Crystal record: HfZrN (Pmn21)

HfZrN was built from HfTiN (Pmn21; itself made from Ti2N by substitution) by replacing Ti by Zr.

VASP relaxed the cell in PBEsol, with PBE PAW potentials (N, Zr_sv, Hf_pv), a 520 eV cutoff, Gaussian smearing of 0.1 eV. A copy was also relaxed with the machine-learned potential PET-OMAD-S.

Computing times, on virtual CPUs of a shared server
Method | k-points | One run
PBEsol (VASP) | 12×7×7 | 3.8 min on 1 CPU
r2SCAN (VASP) | 12×7×7 | 5.8 min on 2 CPUs
PET-OMAD-S | n/a | under 1 s on 1 CPU
One run is the wall time to compute the 6-atom cell from scratch, at fixed geometry with those k-points, plus any analysis of its bands, orbitals and charges, which differs between methods.

The density of states is a broadened average over interpolated bands, and can be 20% or more from the value at the Fermi level itself.

The crystal is orthorhombic (Pmn21). Its primitive cell in fractional coordinates:
a, b, c = 3.245, 5.388, 5.274 Å; α, β, γ = 90°, 90°, 90°
N 0.5 0.2568 0.4984
N 0 0.7432 0.9984
Zr 0 0.0568 0.7159
Zr 0.5 0.9432 0.2159
Hf 0.5 0.557 0.7858
Hf 0 0.443 0.2858

Formation energy (eV/atom): PBEsol gives −1.408, PET-OMAD-S gives −1.424
Volume per atom (Å³): PBEsol gives 15.37, PET-OMAD-S gives 15.28
Bulk modulus (GPa): PET-OMAD-S gives 168
Density of states at E_F (states/eV per atom): PBEsol gives 0.47

It has no band gap in PBEsol, and the states at the Fermi level are mainly Zr d and Hf d.

At 0 K, PET-OMAD-S finds no imaginary vibration in a supercell of 24 atoms.